Relaxed structures: UCu5

In UCu5, every U atom was replaced by Sc, La or Lu. Each began in the structure of UCu5, and the atoms and the lattice relaxed within its symmetry.

UCu5 (F-43m), relaxed in r2SCAN (our DFT code):
{"group": "F-43m", "cell": {"a": 6.955}, "sites": [["Cu", "4d", 0.25, 0.25, 0.75], ["Cu", "16e", 0.1237, 0.1237, 0.3763], ["U", "4a", 0, 0, 0]]}

UCu5 (F-43m), relaxed in LDA+SOC (our DFT code):
{"group": "F-43m", "cell": {"a": 6.84}, "sites": [["Cu", "4d", 0.25, 0.25, 0.75], ["Cu", "16e", 0.1236, 0.1236, 0.3764], ["U", "4a", 0, 0, 0]]}

UCu5 (F-43m), relaxed in r2SCAN+SOC (our DFT code):
{"group": "F-43m", "cell": {"a": 6.953}, "sites": [["Cu", "4d", 0.25, 0.25, 0.75], ["Cu", "16e", 0.1236, 0.1236, 0.3764], ["U", "4a", 0, 0, 0]]}

UCu5 (F-43m), relaxed in r2SCAN-L (VASP):
{"group": "F-43m", "cell": {"a": 7.015}, "sites": [["Cu", "4d", 0.25, 0.25, 0.75], ["Cu", "16e", 0.1237, 0.1237, 0.3763], ["U", "4a", 0, 0, 0]]}

UCu5 (F-43m), relaxed in HSE06 (our DFT code):
{"group": "F-43m", "cell": {"a": 7.001}, "sites": [["Cu", "4d", 0.25, 0.25, 0.75], ["Cu", "16e", 0.1239, 0.1239, 0.3761], ["U", "4a", 0, 0, 0]]}

ScCu5 (F-43m), relaxed in LDA+SOC (our DFT code):
{"group": "F-43m", "cell": {"a": 6.691}, "sites": [["Cu", "4d", 0.25, 0.25, 0.75], ["Cu", "16e", 0.1243, 0.1243, 0.3757], ["Sc", "4a", 0, 0, 0]]}

ScCu5 (F-43m), relaxed in r2SCAN+SOC (our DFT code):
{"group": "F-43m", "cell": {"a": 6.815}, "sites": [["Cu", "4d", 0.25, 0.25, 0.75], ["Cu", "16e", 0.1243, 0.1243, 0.3757], ["Sc", "4a", 0, 0, 0]]}

ScCu5 (F-43m), relaxed in r2SCAN-L (VASP):
{"group": "F-43m", "cell": {"a": 6.861}, "sites": [["Cu", "4d", 0.25, 0.25, 0.75], ["Cu", "16e", 0.1244, 0.1244, 0.3756], ["Sc", "4a", 0, 0, 0]]}

LaCu5 (F-43m), relaxed in LDA+SOC (our DFT code):
{"group": "F-43m", "cell": {"a": 6.993}, "sites": [["Cu", "4d", 0.25, 0.25, 0.75], ["Cu", "16e", 0.1228, 0.1228, 0.3772], ["La", "4a", 0, 0, 0]]}

LaCu5 (F-43m), relaxed in r2SCAN-L (VASP):
{"group": "F-43m", "cell": {"a": 7.194}, "sites": [["Cu", "4d", 0.25, 0.25, 0.75], ["Cu", "16e", 0.1226, 0.1226, 0.3774], ["La", "4a", 0, 0, 0]]}

LuCu5 (F-43m), relaxed in PBEsol (our DFT code):
{"group": "F-43m", "cell": {"a": 6.868}, "sites": [["Cu", "4d", 0.25, 0.25, 0.75], ["Cu", "16e", 0.1241, 0.1241, 0.3759], ["Lu", "4a", 0, 0, 0]]}

LuCu5 (F-43m), relaxed in LDA+SOC (our DFT code):
{"group": "F-43m", "cell": {"a": 6.773}, "sites": [["Cu", "4d", 0.25, 0.25, 0.75], ["Cu", "16e", 0.1241, 0.1241, 0.3759], ["Lu", "4a", 0, 0, 0]]}

LuCu5 (F-43m), relaxed in r2SCAN+SOC (our DFT code):
{"group": "F-43m", "cell": {"a": 6.902}, "sites": [["Cu", "4d", 0.25, 0.25, 0.75], ["Cu", "16e", 0.124, 0.124, 0.376], ["Lu", "4a", 0, 0, 0]]}

LuCu5 (F-43m), relaxed in r2SCAN-L (VASP):
{"group": "F-43m", "cell": {"a": 6.963}, "sites": [["Cu", "4d", 0.25, 0.25, 0.75], ["Cu", "16e", 0.1241, 0.1241, 0.3759], ["Lu", "4a", 0, 0, 0]]}

LuCu5 (F-43m), relaxed in HSE06 (our DFT code):
{"group": "F-43m", "cell": {"a": 7.017}, "sites": [["Cu", "4d", 0.25, 0.25, 0.75], ["Cu", "16e", 0.124, 0.124, 0.376], ["Lu", "4a", 0, 0, 0]]}

LuCu5 (F-43m), held on the lattice of UCu5, relaxed in r2SCAN (our DFT code):
{"group": "F-43m", "cell": {"a": 6.955}, "sites": [["Cu", "4d", 0.25, 0.25, 0.75], ["Cu", "16e", 0.124, 0.124, 0.376], ["Lu", "4a", 0, 0, 0]]}

LuCu5 (F-43m), held on the lattice of UCu5, relaxed in PBEsol (our DFT code):
{"group": "F-43m", "cell": {"a": 6.91}, "sites": [["Cu", "4d", 0.25, 0.25, 0.75], ["Cu", "16e", 0.1241, 0.1241, 0.3759], ["Lu", "4a", 0, 0, 0]]}

LuCu5 (F-43m), held on the lattice of UCu5, relaxed in LDA+SOC (our DFT code):
{"group": "F-43m", "cell": {"a": 6.841}, "sites": [["Cu", "4d", 0.25, 0.25, 0.75], ["Cu", "16e", 0.1241, 0.1241, 0.3759], ["Lu", "4a", 0, 0, 0]]}

LuCu5 (F-43m), held on the lattice of UCu5, relaxed in r2SCAN+SOC (our DFT code):
{"group": "F-43m", "cell": {"a": 6.953}, "sites": [["Cu", "4d", 0.25, 0.25, 0.75], ["Cu", "16e", 0.124, 0.124, 0.376], ["Lu", "4a", 0, 0, 0]]}

LuCu5 (F-43m), held on the lattice of UCu5, relaxed in r2SCAN-L (VASP):
{"group": "F-43m", "cell": {"a": 7.016}, "sites": [["Cu", "4d", 0.25, 0.25, 0.75], ["Cu", "16e", 0.1241, 0.1241, 0.3759], ["Lu", "4a", 0, 0, 0]]}

LuCu5 (F-43m), held on the lattice of UCu5, relaxed in HSE06 (our DFT code):
{"group": "F-43m", "cell": {"a": 7.001}, "sites": [["Cu", "4d", 0.25, 0.25, 0.75], ["Cu", "16e", 0.124, 0.124, 0.376], ["Lu", "4a", 0, 0, 0]]}
